Crystal record: WRuAl2 (I4/mmm)

This crystal was built from WRuNi2 (I4/mmm) by replacing Ni by Al.

Structure relaxed by r2SCAN in a DFT program. Relaxed separately: PBEsol.

Computing times, on virtual CPUs of a shared AMD EPYC server
Method | k-points | One run
r2SCAN | 14×14×14 | 52 s on 1 CPU
PBEsol | 14×14×14 | 28 s on 1 CPU
r2SCAN+rVV10 | 14×14×14 | 28 s on 1 CPU
HSE06 | 11×11×11 | 35 s on 6 CPUs
PBEsol+DMFT (w2dynamics) | 16×16×16 | not given
One run is the wall time to compute the 4-atom cell from scratch, at fixed geometry with those k-points, plus any analysis of its bands, orbitals and charges, which differs between methods. DMFT's k-points and times are for primitive cells, which can have fewer atoms, and one run covers its bands and all the iterations of its loop.

A machine-learned potential finds that this structure, once disturbed, distorts and gains at least 7 meV per atom. The plasma energy is the unscreened one, from the bands' slopes on the Fermi surface, which was sampled on a fine grid of its own, and not on the k-mesh. It is not the plasmon's energy, which is shifted by transitions between bands. Among metals that have been measured, Drude fits to optical data mostly come within 10% of such values for simple and noble metals. They are up to about 40% lower for transition metals and their compounds, and lower still for strongly correlated ones. The mean over directions is a root mean square. Spin-orbit coupling can matter with W: in tests on metals with 5d elements, it lowered the plasma energy by 5% typically and 17% at most. The product ρλ of resistivity and mean free path follows from the Fermi surface alone, which was sampled on a fine grid of its own, and not on the k-mesh. It assumes one mean free path λ for all electrons, and gives neither ρ nor λ by itself. The smaller it is, the less resistivity a thin film's or wire's surfaces add. As a guide to real films it is rough: among metals that have been measured, fits to resistivity against thickness match it for some, and are larger for most, at times tenfold. The mean over directions is a harmonic one. Spin-orbit coupling can matter with W: in tests on W and Pt, it raised ρλ by 10 to 25%.

Tetragonal, I4/mmm (No. 139), with a = 3.838 Å, c = 7.909 Å
Al 4d (0, 1/2, 1/4)
Ru 2b (0, 0, 1/2)
W 2a (0, 0, 0)

Method | Volume per atom (Å³) | Drude plasma energy (mean over directions), in eV | Resistivity times mean free path, ρλ (mean over directions), in 10⁻¹⁶ Ω m² | Bulk modulus (GPa)
r2SCAN | 14.56 | 6.49 | 7.23 | n/a
PBEsol | 14.44 | 6.32 | 7.17 | 207

It has no band gap in r2SCAN, and the states at the Fermi level are mainly W d and Ru d. It has none in HSE06 either. Dynamical mean-field theory (PBEsol+DMFT in w2dynamics; U = 4.7 eV and J = 0.62 eV on Ru d) describes the paramagnet at 600 K. Such results depend on U and J. The paramagnet is a Fermi liquid. It has a mass enhancement of 1.1 and no large unscreened d moment.

At 0 K, PBEsol finds no imaginary vibration at the zone centre, though the machine-learned potential MACE-MPA-0 finds it unstable, with imaginary vibration in a supercell of 32 atoms (down to 64i cm⁻¹).